Relaxed structures: Ta4N3

A uniaxial stress strained Ta4N3 along [001]. Positive strain is tensile. The atoms and the rest of the lattice relaxed, so that the only stress is the imposed one.

Ta4N3 (I4/mmm), relaxed in LDA (SIESTA):
{"group": "I4/mmm", "cell": {"a": 4.332, "c": 8.485}, "sites": [["N", "2a", 0, 0, 0], ["N", "4d", 0, 0.5, 0.25], ["Ta", "4c", 0, 0.5, 0], ["Ta", "4e", 0, 0, 0.2614]]}

Ta4N3 (I4/mmm), +0.8% uniaxial strain along [001], relaxed in r2SCAN (our DFT code):
{"group": "I4/mmm", "cell": {"a": 4.374, "c": 8.646}, "sites": [["N", "2a", 0, 0, 0], ["N", "4d", 0, 0.5, 0.25], ["Ta", "4c", 0, 0.5, 0], ["Ta", "4e", 0, 0, 0.2683]]}

Ta4N3 (I4/mmm), +0.8% uniaxial strain along [001], relaxed in PBEsol (our DFT code):
{"group": "I4/mmm", "cell": {"a": 4.351, "c": 8.609}, "sites": [["N", "2a", 0, 0, 0], ["N", "4d", 0, 0.5, 0.25], ["Ta", "4c", 0, 0.5, 0], ["Ta", "4e", 0, 0, 0.2603]]}

Ta4N3 (I4/mmm), +0.8% uniaxial strain along [001], relaxed in r2SCAN+SOC (our DFT code):
{"group": "I4/mmm", "cell": {"a": 4.373, "c": 8.643}, "sites": [["N", "2a", 0, 0, 0], ["N", "4d", 0, 0.5, 0.25], ["Ta", "4c", 0, 0.5, 0], ["Ta", "4e", 0, 0, 0.2688]]}

Ta4N3 (I4/mmm), +0.8% uniaxial strain along [001], relaxed in HSE06 (our DFT code):
{"group": "I4/mmm", "cell": {"a": 4.363, "c": 8.616}, "sites": [["N", "2a", 0, 0, 0], ["N", "4d", 0, 0.5, 0.25], ["Ta", "4c", 0, 0.5, 0], ["Ta", "4e", 0, 0, 0.2671]]}

Ta4N3 (I4/mmm), +0.8% uniaxial strain along [001], relaxed in LDA (SIESTA):
{"group": "I4/mmm", "cell": {"a": 4.325, "c": 8.552}, "sites": [["N", "2a", 0, 0, 0], ["N", "4d", 0, 0.5, 0.25], ["Ta", "4c", 0, 0.5, 0], ["Ta", "4e", 0, 0, 0.2608]]}

Ta4N3 (I4/mmm), +1.6% uniaxial strain along [001], relaxed in r2SCAN (our DFT code):
{"group": "I4/mmm", "cell": {"a": 4.367, "c": 8.714}, "sites": [["N", "2a", 0, 0, 0], ["N", "4d", 0, 0.5, 0.25], ["Ta", "4c", 0, 0.5, 0], ["Ta", "4e", 0, 0, 0.2686]]}

Ta4N3 (I4/mmm), +1.6% uniaxial strain along [001], relaxed in PBEsol (our DFT code):
{"group": "I4/mmm", "cell": {"a": 4.345, "c": 8.678}, "sites": [["N", "2a", 0, 0, 0], ["N", "4d", 0, 0.5, 0.25], ["Ta", "4c", 0, 0.5, 0], ["Ta", "4e", 0, 0, 0.2598]]}

Ta4N3 (I4/mmm), +1.6% uniaxial strain along [001], relaxed in r2SCAN+SOC (our DFT code):
{"group": "I4/mmm", "cell": {"a": 4.365, "c": 8.712}, "sites": [["N", "2a", 0, 0, 0], ["N", "4d", 0, 0.5, 0.25], ["Ta", "4c", 0, 0.5, 0], ["Ta", "4e", 0, 0, 0.2692]]}

Ta4N3 (I4/mmm), +1.6% uniaxial strain along [001], relaxed in HSE06 (our DFT code):
{"group": "I4/mmm", "cell": {"a": 4.356, "c": 8.684}, "sites": [["N", "2a", 0, 0, 0], ["N", "4d", 0, 0.5, 0.25], ["Ta", "4c", 0, 0.5, 0], ["Ta", "4e", 0, 0, 0.2676]]}

Ta4N3 (I4/mmm), +1.6% uniaxial strain along [001], relaxed in LDA (SIESTA):
{"group": "I4/mmm", "cell": {"a": 4.319, "c": 8.62}, "sites": [["N", "2a", 0, 0, 0], ["N", "4d", 0, 0.5, 0.25], ["Ta", "4c", 0, 0.5, 0], ["Ta", "4e", 0, 0, 0.2604]]}

Ta4N3 (I4/mmm), +2.4% uniaxial strain along [001], relaxed in r2SCAN (our DFT code):
{"group": "I4/mmm", "cell": {"a": 4.36, "c": 8.783}, "sites": [["N", "2a", 0, 0, 0], ["N", "4d", 0, 0.5, 0.25], ["Ta", "4c", 0, 0.5, 0], ["Ta", "4e", 0, 0, 0.2691]]}

Ta4N3 (I4/mmm), +2.4% uniaxial strain along [001], relaxed in PBEsol (our DFT code):
{"group": "I4/mmm", "cell": {"a": 4.339, "c": 8.746}, "sites": [["N", "2a", 0, 0, 0], ["N", "4d", 0, 0.5, 0.25], ["Ta", "4c", 0, 0.5, 0], ["Ta", "4e", 0, 0, 0.2594]]}

Ta4N3 (I4/mmm), +2.4% uniaxial strain along [001], relaxed in r2SCAN+SOC (our DFT code):
{"group": "I4/mmm", "cell": {"a": 4.359, "c": 8.78}, "sites": [["N", "2a", 0, 0, 0], ["N", "4d", 0, 0.5, 0.25], ["Ta", "4c", 0, 0.5, 0], ["Ta", "4e", 0, 0, 0.2698]]}

Ta4N3 (I4/mmm), +2.4% uniaxial strain along [001], relaxed in HSE06 (our DFT code):
{"group": "I4/mmm", "cell": {"a": 4.35, "c": 8.753}, "sites": [["N", "2a", 0, 0, 0], ["N", "4d", 0, 0.5, 0.25], ["Ta", "4c", 0, 0.5, 0], ["Ta", "4e", 0, 0, 0.2682]]}

Ta4N3 (I4/mmm), +2.4% uniaxial strain along [001], relaxed in LDA (SIESTA):
{"group": "I4/mmm", "cell": {"a": 4.313, "c": 8.688}, "sites": [["N", "2a", 0, 0, 0], ["N", "4d", 0, 0.5, 0.25], ["Ta", "4c", 0, 0.5, 0], ["Ta", "4e", 0, 0, 0.26]]}

Ta4N3 (I4/mmm), +2.4% uniaxial strain along [001], other dimensions held, relaxed in r2SCAN (our DFT code):
{"group": "I4/mmm", "cell": {"a": 4.381, "c": 8.783}, "sites": [["N", "2a", 0, 0, 0], ["N", "4d", 0, 0.5, 0.25], ["Ta", "4c", 0, 0.5, 0], ["Ta", "4e", 0, 0, 0.2693]]}

Ta4N3 (I4/mmm), +2.4% uniaxial strain along [001], other dimensions held, relaxed in PBEsol (our DFT code):
{"group": "I4/mmm", "cell": {"a": 4.358, "c": 8.746}, "sites": [["N", "2a", 0, 0, 0], ["N", "4d", 0, 0.5, 0.25], ["Ta", "4c", 0, 0.5, 0], ["Ta", "4e", 0, 0, 0.2595]]}

Ta4N3 (I4/mmm), +2.4% uniaxial strain along [001], other dimensions held, relaxed in r2SCAN+SOC (our DFT code):
{"group": "I4/mmm", "cell": {"a": 4.38, "c": 8.78}, "sites": [["N", "2a", 0, 0, 0], ["N", "4d", 0, 0.5, 0.25], ["Ta", "4c", 0, 0.5, 0], ["Ta", "4e", 0, 0, 0.2699]]}

Ta4N3 (I4/mmm), +2.4% uniaxial strain along [001], other dimensions held, relaxed in HSE06 (our DFT code):
{"group": "I4/mmm", "cell": {"a": 4.369, "c": 8.753}, "sites": [["N", "2a", 0, 0, 0], ["N", "4d", 0, 0.5, 0.25], ["Ta", "4c", 0, 0.5, 0], ["Ta", "4e", 0, 0, 0.2682]]}

Ta4N3 (I4/mmm), +2.4% uniaxial strain along [001], other dimensions held, relaxed in LDA (SIESTA):
{"group": "I4/mmm", "cell": {"a": 4.332, "c": 8.688}, "sites": [["N", "2a", 0, 0, 0], ["N", "4d", 0, 0.5, 0.25], ["Ta", "4c", 0, 0.5, 0], ["Ta", "4e", 0, 0, 0.26]]}
